Crystal record: WRu2 (P-3m1)

WRu2 was built from WMo2 (P-3m1; itself made from Mo by substitution) by replacing Mo by Ru.

Structure relaxed by PBE in the program VASP. Relaxed separately: the machine-learned potential PET-OMat-S, r2SCAN (our DFT code) and LDA (our DFT code).

Computing times, on virtual CPUs of a shared Intel Xeon (Granite Rapids) server
Method | k-points | One run
PBE (VASP) | 10×10×13 | not given
LDA (our DFT code) | 10×10×13 | 6.6 s on 1 CPU
r2SCAN (our DFT code) | 10×10×13 | 42 s on 1 CPU
PET-OMat-S | n/a | under 1 s on 1 CPU
One run is the wall time to compute the 3-atom cell from scratch, at fixed geometry with those k-points, plus any analysis of its bands, orbitals and charges, which differs between methods.

A machine-learned potential finds that this structure, once disturbed, distorts and gains at least 207 meV per atom. The density of states is a broadened average over interpolated bands, and can be 20% or more from the value at the Fermi level itself. The Fermi velocity is from interpolated bands, which at times puts it 10 to 20% too low.

The crystal is trigonal (P-3m1). Its primitive cell in fractional coordinates:
a, b, c = 4.368, 4.368, 2.707 Å; α, β, γ = 90°, 90°, 120°
Ru 0.6667 0.3333 0.7584
Ru 0.3333 0.6667 0.2416
W 0 0 0.5

Property | PBE | PET-OMat-S | r2SCAN | LDA
Formation energy (eV/atom) | 0.208 | 0.235 | 0.208 | 0.236
Volume per atom (Å³) | 14.91 | 14.91 | 14.63 | 14.18
Bulk modulus (GPa) | 288 | 275 | 308 | n/a
Density of states at E_F (states/eV per atom) | 0.96 | n/a | 0.87 | 0.91
Shear modulus (GPa) | 82 | 67 | 99 | n/a
Debye temperature from elasticity (K) | 326 | 296 | 357 | n/a
Highest phonon at Γ (cm⁻¹) | 208 | 206 | 219 | 217
Mean Fermi velocity (10⁵ m/s) | 3.7 | n/a | 4.0 | 3.9

It has no band gap in PBE, and the states at the Fermi level are mainly Ru d.

At 0 K, PBE finds it unstable, with imaginary vibration at the zone centre (down to 87i cm⁻¹). In PBE it is unstable against its elements.